Relaxed structures: HgGeSe2

A second layer was laid on a sheet of HgGeSe2, in different stackings. The atoms and the in-plane lattice relaxed, and the threefold axis kept the layers from sliding.

A sheet of HgGeSe2, relaxed in rev-vdW-DF2 (Quantum ESPRESSO):
4
Lattice="4.1515 0 0 -2.0757 3.5953 0 0 0 17.9284" pbc="T T F"
Se 2.076 1.198 6.582
Ge 0 0 7.745
Hg 0 0 10.442
Se 2.076 1.198 11.398

A sheet of HgGeSe2, two layers, parallel, Se over Se, relaxed in rev-vdW-DF2 (Quantum ESPRESSO):
8
Lattice="4.1371 0 0 -2.0685 3.5828 0 0 0 26.1451" pbc="T T F"
Se 2.069 1.194 6.473
Ge 0 0 7.632
Hg 0 0 10.317
Se 2.069 1.194 11.336
Se 2.069 1.194 14.832
Ge 0 0 16.015
Hg 0 0 18.716
Se 2.069 1.194 19.69

A sheet of HgGeSe2, two layers, turned 180°, Se over Hg, relaxed in rev-vdW-DF2 (Quantum ESPRESSO):
8
Lattice="4.1224 0 0 -2.0612 3.5701 0 0 0 25.4451" pbc="T T F"
Se 2.061 1.19 6.368
Ge 0 0 7.539
Hg 0 0 10.212
Se 2.061 1.19 11.26
Se 0 0 14.227
Ge 2.061 1.19 15.408
Hg 2.061 1.19 18.096
Se 0 0 19.104

A sheet of HgGeSe2, two layers, turned 180°, Se over Se, relaxed in rev-vdW-DF2 (Quantum ESPRESSO):
8
Lattice="4.1369 0 0 -2.0684 3.5826 0 0 0 26.1451" pbc="T T F"
Se 2.068 1.194 6.474
Ge 0 0 7.633
Hg 0 0 10.31
Se 2.068 1.194 11.327
Se 2.068 1.194 14.837
Ge 0 2.388 16.021
Hg 0 2.388 18.717
Se 2.068 1.194 19.693

A sheet of HgGeSe2, two layers, turned 180°, Se over a hollow, relaxed in rev-vdW-DF2 (Quantum ESPRESSO):
8
Lattice="4.1131 0 0 -2.0566 3.5621 0 0 0 25.4451" pbc="T T F"
Se 2.057 1.187 6.56
Ge 0 0 7.723
Hg 0 0 10.384
Se 2.057 1.187 11.461
Se 0 2.375 14.031
Ge 0 0 15.219
Hg 0 0 17.899
Se 0 2.375 18.936
